Ir2RhAg (Pmm2)

Ir2RhAg was built from Ir2RhPt (Pmm2) by replacing Pt by Ag.

Method
r2SCAN: meta-GGA DFT (our DFT code), gave the structure
PBEsol: plane-wave DFT (our DFT code), relaxed for itself

Computing times, on virtual CPUs of a shared AMD EPYC server
Method | k-points | One run
r2SCAN (our DFT code) | 14×10×7 | 98 s on 1 CPU
PBEsol (our DFT code) | 14×10×7 | 58 s on 1 CPU
rMS-RPBEl (VASP) | 14×10×7 | not given
r2SCAN+SOC (our DFT code) | 14×10×7 | 2.9 min on 1 CPU
HSE06 (our DFT code) | 11×8×6 | 75 s on 4 CPUs
RPA@r2SCAN (VASP) | n/a | not given
PBEsol+DMFT (w2dynamics) | 18×12×8 | not given
One run is the wall time to compute the 4-atom cell from scratch, at fixed geometry with those k-points, plus any analysis of its bands, orbitals and charges, which differs between methods. The RPA's time for a cell covers about twenty starts of its program, on the primitive cell and several k-meshes, which count as one run. DMFT's k-points and times are for primitive cells, which can have fewer atoms, and one run covers its bands and all the iterations of its loop.

The plasma energy is the unscreened one, from the bands' slopes on the Fermi surface, which was sampled on a fine grid of its own, and not on the k-mesh. It is not the plasmon's energy, which is shifted by transitions between bands. Among metals that have been measured, Drude fits to optical data mostly come within 10% of such values for simple and noble metals. They are up to about 40% lower for transition metals and their compounds, and lower still for strongly correlated ones. The mean over directions is a root mean square. Spin-orbit coupling can matter with Ir: in tests on metals with 5d elements, it lowered the plasma energy by 5% typically and 17% at most. The resistivity is only the part that phonons cause in a perfect, ordered crystal, by the Boltzmann equation with harmonic phonons and no thermal expansion. In tests, half of 74 compounds measured 1.1 to 2 times r2SCAN's value, or 1.2 to 2.1 times PBEsol's, in part from their defects. A quarter measured more, carbides often several times as much, and a few about a third less than was computed. Spin-orbit coupling is left out, and can matter with Ir: in tests with Ta, W, Re, Ir and Pt, leaving it out put the resistivity 4 to 36% low. The mean over directions is the inverse of the mean conductivity, and is near a polycrystal's value.

Structure
The crystal is orthorhombic (Pmm2). Its primitive cell in POSCAR format:
Ir2RhAg
1.0
2.7335 0 0
0 3.8221 0
0 0 5.6515
Rh Ir Ag
1 2 1
Direct
0 0 0.007
0 0 0.4732
0.5 0.5 0.25
0.5 0.5 0.7476

Properties
Formation energy (eV/atom): r2SCAN gives 0.245, PBEsol gives 0.240
Volume per atom (Å³): r2SCAN gives 14.76, PBEsol gives 14.48
Resistivity from phonons at 300 K (mean over directions), in μΩ cm: r2SCAN gives 15.3, PBEsol gives 13.1
Drude plasma energy (mean over directions), in eV: r2SCAN gives 5.68, PBEsol gives 5.70

It has no band gap in r2SCAN, and the states at the Fermi level are mainly Ir d and Rh d. It has none in HSE06 either. Dynamical mean-field theory (PBEsol+DMFT in w2dynamics; U = 4.5 eV and J = 0.67 eV on Rh d) describes the paramagnet at 600 K. Such results depend on U and J. The paramagnet is a Fermi liquid. It has a mass enhancement of 1.1 and no large unscreened d moment.

Stability
At 0 K, r2SCAN finds no imaginary vibration in a supercell of 160 atoms. In r2SCAN it is unstable against its elements. The RPA's numerical error is about 5 meV per atom in a crystal with a clear gap and 15 in one without, or at times three times that, so it doesn't resolve smaller differences. In RPA@r2SCAN (VASP), at the r2SCAN geometry, this crystal's formation energy from the elements is 0.246 eV/atom.